Relaxed structures: WPd4

In WPd4, one Pd atom in 28 (next to 12 Pd) was replaced by Ag or Pt. All runs used one cell of 35 atoms, in which the atoms and the lattice relaxed.

Ag substituting for Pd (next to 12 Pd) in WPd4 (R-3m), 1 in 28, relaxed in r2SCAN:
{"group": "R3", "cell": {"a": 7.349, "c": 33.905}, "sites": [["Ag", "3a", 0, 0, 0.943], ["Pd", "3a", 0, 0, 0.3433], ["Pd", "3a", 0, 0, 0.5411], ["Pd", "3a", 0, 0, 0.7444], ["Pd", "9b", 0.0451, 0.2364, 0.6091], ["Pd", "9b", 0.0459, 0.2377, 0.2079], ["Pd", "9b", 0.0482, 0.238, 0.4112], ["Pd", "9b", 0.0484, 0.24, 0.0103], ["Pd", "9b", 0.1403, 0.7146, 0.541], ["Pd", "9b", 0.1419, 0.7129, 0.3432], ["Pd", "9b", 0.1426, 0.7125, 0.9424], ["Pd", "9b", 0.1431, 0.7143, 0.7445], ["W", "3a", 0, 0, 0.1428], ["W", "9b", 0.0472, 0.2378, 0.8094], ["W", "9b", 0.1426, 0.7143, 0.1428]]}

Ag substituting for Pd (next to 12 Pd) in WPd4 (R-3m), 1 in 28, relaxed in PBEsol:
{"group": "R3", "cell": {"a": 7.303, "c": 33.617}, "sites": [["Ag", "3a", 0, 0, 0.3715], ["Pd", "3a", 0, 0, 0.1727], ["Pd", "3a", 0, 0, 0.7717], ["Pd", "3a", 0, 0, 0.9699], ["Pd", "9b", 0.0453, 0.2364, 0.0378], ["Pd", "9b", 0.0461, 0.2378, 0.6367], ["Pd", "9b", 0.0481, 0.238, 0.8395], ["Pd", "9b", 0.0483, 0.2398, 0.4387], ["Pd", "9b", 0.1404, 0.7147, 0.9698], ["Pd", "9b", 0.1419, 0.713, 0.7716], ["Pd", "9b", 0.1427, 0.7125, 0.3711], ["Pd", "9b", 0.143, 0.7143, 0.1728], ["W", "3a", 0, 0, 0.5714], ["W", "9b", 0.0473, 0.2378, 0.238], ["W", "9b", 0.1427, 0.7144, 0.5714]]}

Ag substituting for Pd (next to 12 Pd) in WPd4 (R-3m), 1 in 28, relaxed in HSE06:
{"group": "R3", "cell": {"a": 7.347, "c": 33.831}, "sites": [["Ag", "3a", 0, 0, 0.9432], ["Pd", "3a", 0, 0, 0.3434], ["Pd", "3a", 0, 0, 0.5408], ["Pd", "3a", 0, 0, 0.7447], ["Pd", "9b", 0.0449, 0.2364, 0.6088], ["Pd", "9b", 0.0457, 0.2377, 0.2076], ["Pd", "9b", 0.0484, 0.238, 0.4115], ["Pd", "9b", 0.0485, 0.2403, 0.0105], ["Pd", "9b", 0.14, 0.7144, 0.5408], ["Pd", "9b", 0.1418, 0.7127, 0.3433], ["Pd", "9b", 0.1426, 0.7128, 0.9422], ["Pd", "9b", 0.1431, 0.7144, 0.7448], ["W", "3a", 0, 0, 0.1428], ["W", "9b", 0.0467, 0.2377, 0.8094], ["W", "9b", 0.1425, 0.7144, 0.1428]]}

Pt substituting for Pd (next to 12 Pd) in WPd4 (R-3m), 1 in 28, relaxed in r2SCAN:
{"group": "R3", "cell": {"a": 7.337, "c": 33.911}, "sites": [["Pd", "3a", 0, 0, 0.3433], ["Pd", "3a", 0, 0, 0.5412], ["Pd", "3a", 0, 0, 0.7445], ["Pd", "9b", 0.0474, 0.2378, 0.01], ["Pd", "9b", 0.0476, 0.2381, 0.4111], ["Pd", "9b", 0.0488, 0.2382, 0.2078], ["Pd", "9b", 0.0489, 0.2387, 0.6091], ["Pd", "9b", 0.1428, 0.7143, 0.7445], ["Pd", "9b", 0.1435, 0.7155, 0.9424], ["Pd", "9b", 0.1437, 0.7153, 0.3434], ["Pd", "9b", 0.144, 0.7143, 0.5412], ["Pt", "3a", 0, 0, 0.9426], ["W", "3a", 0, 0, 0.1428], ["W", "9b", 0.0477, 0.2381, 0.8095], ["W", "9b", 0.1431, 0.7144, 0.1428]]}

Pt substituting for Pd (next to 12 Pd) in WPd4 (R-3m), 1 in 28, relaxed in PBEsol:
{"group": "R3", "cell": {"a": 7.292, "c": 33.628}, "sites": [["Pd", "3a", 0, 0, 0.1728], ["Pd", "3a", 0, 0, 0.7718], ["Pd", "3a", 0, 0, 0.97], ["Pd", "9b", 0.0475, 0.2379, 0.4385], ["Pd", "9b", 0.0476, 0.2381, 0.8395], ["Pd", "9b", 0.0486, 0.2381, 0.6366], ["Pd", "9b", 0.0486, 0.2386, 0.0378], ["Pd", "9b", 0.1428, 0.7143, 0.1728], ["Pd", "9b", 0.1433, 0.7153, 0.3711], ["Pd", "9b", 0.1436, 0.7151, 0.7718], ["Pd", "9b", 0.1439, 0.7142, 0.97], ["Pt", "3a", 0, 0, 0.3713], ["W", "3a", 0, 0, 0.5714], ["W", "9b", 0.0477, 0.2382, 0.2381], ["W", "9b", 0.1431, 0.7144, 0.5714]]}

Pt substituting for Pd (next to 12 Pd) in WPd4 (R-3m), 1 in 28, relaxed in HSE06:
{"group": "R3", "cell": {"a": 7.331, "c": 33.836}, "sites": [["Pd", "3a", 0, 0, 0.0305], ["Pd", "3a", 0, 0, 0.2279], ["Pd", "3a", 0, 0, 0.8266], ["Pd", "9b", 0.0475, 0.8094, 0.4933], ["Pd", "9b", 0.0476, 0.8108, 0.6972], ["Pd", "9b", 0.0488, 0.8105, 0.8945], ["Pd", "9b", 0.0493, 0.8102, 0.2958], ["Pd", "9b", 0.1427, 0.4285, 0.8267], ["Pd", "9b", 0.1431, 0.4291, 0.2279], ["Pd", "9b", 0.1437, 0.4275, 0.6292], ["Pd", "9b", 0.144, 0.4285, 0.0306], ["Pt", "3a", 0, 0, 0.6291], ["W", "3a", 0, 0, 0.4286], ["W", "9b", 0.0479, 0.81, 0.0952], ["W", "9b", 0.1431, 0.4286, 0.4286]]}
